Orthorhombic ScFe4Al4Sn4 from first principles

The starting structure is that of ScMn4Al8 (I4/mmm), with Mn replaced by Fe, and the Al on one of its sites replaced by Sn.

VASP relaxed the atoms and the lattice in PBE, with PBE PAW potentials (Al, Sc_sv, Fe_pv, Sn_d), a 520 eV cutoff, Gaussian smearing of 0.1 eV and 5×5×2 k-points along the computed cell's own vectors. The spins are collinear and spin–orbit coupling is left out, so no moment has an orbital part. An atom's moment is the part within a sphere round it, so the atoms' moments needn't add up to the cell's. In a test, such moments on V to Ni lay typically 0.2 to 0.4 μB from measured ordered moments. In a test, a search of spin orders like the one below ended with antiparallel spins for three in four known antiferromagnets, and with parallel ones for seven in eight ferromagnets.

Computing times, on virtual CPUs of a shared Intel Xeon server
Method | k-points | Work | Runs | Total CPU time
PBE (VASP) | 5×5×2 | 1 cell of 26 atoms, relaxed | 8 | 15 h
A total includes any relaxation, mostly from another method's geometry, and further runs for band edges, spin states, other properties or references, whose cells and meshes can differ.

A machine-learned potential finds that the relaxed structure, once disturbed, distorts and gains about 41 meV per atom or more. The PBE formation energy is against the pure elements, each relaxed by the same method, and has no fitted corrections. In a test on known compounds, such values lay typically 0.05 eV per atom from measured enthalpies, and over 0.18 in one case of ten. It doesn't show whether the crystal is stable against other compounds.

The crystal is orthorhombic (Fmm2). Its 26-atom cell in extended XYZ format, in Å:
26
Lattice="0 0 -5.2737 4.5627 -4.5627 2.6368 -9.1246 -9.1246 0" pbc="T T T"
Al -3.063 -9.121 0
Al -4.557 -10.636 -2.637
Al -4.558 -7.626 -2.637
Al -6.073 -9.12 0
Al 1.499 -4.558 -2.637
Al 0.005 -6.073 0
Al 0.004 -3.063 0
Al -1.511 -4.558 -2.637
Sc -0.013 -0.013 0
Sc -4.576 -4.576 -2.637
Fe 2.28 -2.283 1.318
Fe -6.824 -6.824 -1.352
Fe -6.824 -6.824 -3.922
Fe 2.28 -2.283 -1.318
Fe -2.283 -6.845 -1.318
Fe -2.262 -2.262 -3.989
Fe -2.262 -2.262 -1.285
Fe -2.283 -6.845 1.318
Sn -7.031 -9.127 -2.637
Sn -4.565 -6.67 0
Sn -4.565 -11.593 0
Sn -2.108 -9.128 -2.637
Sn -2.468 -4.565 0
Sn -0.003 -2.108 -2.637
Sn -0.002 -7.031 -2.637
Sn 2.455 -4.565 0

Spin moments in μB, in the same order of atoms:
PBE: −0.01 −0.02 −0.01 −0.02 0.01 0.02 0.01 0.02 −0.04 0.04 1.65 1.61 1.61 1.65 −1.65 −1.61 −1.61 −1.65 −0.04 0.00 −0.04 0.00 0.04 0.00 0.04 0.00

Net spin moment of the 26-atom cell: PBE gives 0.00 μB
Formation energy: PBE gives −0.019 eV/atom
Volume: PBE gives 16.89 Å³ per atom

In PBE the state given has antiparallel spins that cancel, and no gap or one of under 0.1 eV. Its spins started with sizes of 3 μB on Fe. The cell was doubled to hold this order. The crystal was first relaxed from a start with parallel spins, and two other patterns of signs were then tried at that geometry. The lower lay 17 meV per atom of Fe below the first state, so it was relaxed in its turn and is the one given. The first had parallel spins, with a net moment of 11.77 μB for this cell. An order that wasn't tried may lie lower. The relaxation kept the symmetry of the atoms and their starting spins. Any distortions of under 0.02 Å were then averaged out. The crystal started in the space group I4/mmm and ended in Fmm2. That change may belong to this one state at 0 K, and need not be seen in a sample.